Crystal record: EuCu2P4 (Fddd)

The starting structure is that of BaCu2P4 (Fddd), with Ba replaced by Eu.

Method
VASP relaxed the atoms and the lattice in PBE+U, with PBE PAW potentials (P, Cu, Eu), a 520 eV cutoff, Gaussian smearing of 0.1 eV, U = 6 eV on Eu f and 6×6×6 k-points along the computed cell's own vectors. The spins are collinear and spin–orbit coupling is left out, so no moment has an orbital part. An atom's moment is the part within a sphere round it, so the atoms' moments needn't add up to the cell's. In a test, a search of spin orders like the one below ended with antiparallel spins for three in four known antiferromagnets, and with parallel ones for seven in eight ferromagnets.

Computing times, on virtual CPUs of a shared Intel Xeon server
Method | k-points | Work | Runs | Total CPU time
PBE+U (VASP) | 6×6×6 | 1 cell of 14 atoms, relaxed | 6 | 66 h
A total includes any relaxation, mostly from another method's geometry, and further runs for band edges, spin states, other properties or references, whose cells and meshes can differ.

The PBE+U formation energy is against the pure elements, each relaxed by the same method, and has no fitted corrections. In a test on known compounds, such values lay typically 0.05 eV per atom from measured enthalpies, and over 0.18 in one case of ten. It doesn't show whether the crystal is stable against other compounds.

Results
Net spin moment of the 14-atom cell: PBE+U gives 14.02 μB
Formation energy: PBE+U gives −0.467 eV/atom
Volume: PBE+U gives 18.31 Å³ per atom

In PBE+U the state given has parallel spins, and no gap or one of under 0.1 eV. Its spins started with sizes of 7 μB on Eu. The crystal was first relaxed from a start with parallel spins, and two other patterns of signs were then tried at that geometry. The first state is the one given. The nearest other had antiparallel spins that cancel, and lay within 1 meV per atom of Eu of it, above or below. So small a difference leaves the true order open. The relaxation kept the symmetry of the atoms and their starting spins. Any distortions of under 0.02 Å were then averaged out.

Structure
The crystal is orthorhombic (Fddd). Its 14-atom cell in POSCAR format:
EuCu2P4
1.0
5.3608 0 0
-2.6804 -4.9014 0
-2.6804 0 -9.7553
P Cu Eu
8 4 2
Direct
0.2053 0.3713 0.8958
0.6905 0.6287 0.8958
0.8118 0.8713 0.3958
0.9382 0.6287 0.1042
0.584 0.1287 0.3958
0.0595 0.8713 0.6042
0.166 0.3713 0.1042
0.5447 0.1287 0.6042
0.625 0.5 0.2501
0.125 0 0.2499
0.875 0.5 0.7499
0.875 0 0.7501
0.5 0 0
0.25 0.5 0.5

Spin moments in μB, in the same order of atoms:
PBE+U: −0.01 −0.01 −0.01 −0.01 −0.01 −0.01 −0.01 −0.01 −0.01 −0.01 −0.01 −0.01 6.73 6.73